Relaxed structures: Zr3Si3P8

Hydrostatic pressure was applied to Zr3Si3P8. The atoms and the lattice relaxed at each pressure.

Zr3Si3P8 (P-6), at 5 GPa, relaxed in PBEsol:
{"group": "P-6", "cell": {"a": 9.106, "c": 3.436}, "sites": [["P", "1d", "1/3", "2/3", 0.5], ["P", "1e", "2/3", "1/3", 0], ["P", "3j", 0.027, 0.1552, 0], ["P", "3k", 0.0237, 0.6455, 0.5], ["Si", "3j", 0.3914, 0.2372, 0], ["Zr", "3k", 0.0591, 0.3685, 0.5]]}

Zr3Si3P8 (P-6), at 10 GPa, relaxed in PBEsol:
{"group": "P-6", "cell": {"a": 9.005, "c": 3.341}, "sites": [["P", "1b", 0, 0, 0.5], ["P", "1c", "1/3", "2/3", 0], ["P", "3j", 0.5112, 0.2083, 0], ["P", "3k", 0.0157, 0.7123, 0.5], ["Si", "3j", 0.0565, 0.5703, 0], ["Zr", "3k", 0.297, 0.0177, 0.5]]}

Zr3Si3P8 (P-6), at 15 GPa, relaxed in PBEsol:
{"group": "P-6", "cell": {"a": 8.883, "c": 3.273}, "sites": [["P", "1d", "1/3", "2/3", 0.5], ["P", "1e", "2/3", "1/3", 0], ["P", "3j", 0.0308, 0.1559, 0], ["P", "3k", 0.0433, 0.6616, 0.5], ["Si", "3j", 0.3886, 0.243, 0], ["Zr", "3k", 0.043, 0.37, 0.5]]}

Zr3Si3P8 (P-6), at 20 GPa, relaxed in PBEsol:
{"group": "P-6", "cell": {"a": 8.727, "c": 3.095}, "sites": [["P", "1d", "1/3", "2/3", 0.5], ["P", "1e", "2/3", "1/3", 0], ["P", "3j", 0.1694, 0.064, 0], ["P", "3k", 0.1834, 0.7907, 0.5], ["Si", "3j", 0.3915, 0.3765, 0], ["Zr", "3k", 0.4257, 0.1131, 0.5]]}
